Relaxed structures: SrZn2P2

One point defect at a time was put into SrZn2P2: Sr vacancy; Zn interstitial. The perfect cell has 30 atoms. Its lattice was held, and the atoms relaxed.

A neutral Sr vacancy in SrZn2P2 (P-3m1), 30-atom cell, relaxed in PBEsol (VASP):
{"group": "P-31m", "cell": {"a": 7.011, "c": 14.044}, "sites": [["P", "6k", 0, 0.3322, 0.1387], ["P", "6k", 0, 0.3323, 0.6366], ["Sr", "1b", 0, 0, 0.5], ["Sr", "2c", "1/3", "2/3", 0], ["Sr", "2d", "1/3", "2/3", 0.5], ["Zn", "6k", 0, 0.3324, 0.8174], ["Zn", "6k", 0, 0.335, 0.3123]]}

A neutral Zn interstitial in SrZn2P2 (P-3m1), 30-atom cell, relaxed in PBEsol (VASP):
{"group": "P-31m", "cell": {"a": 7.011, "c": 14.044}, "sites": [["P", "6k", 0, 0.326, 0.8889], ["P", "6k", 0, 0.3336, 0.3878], ["Sr", "2e", 0, 0, 0.2536], ["Sr", "4h", "1/3", "2/3", 0.2522], ["Zn", "1a", 0, 0, 0], ["Zn", "6k", 0, 0.3333, 0.5654], ["Zn", "6k", 0, 0.3492, 0.0704]]}
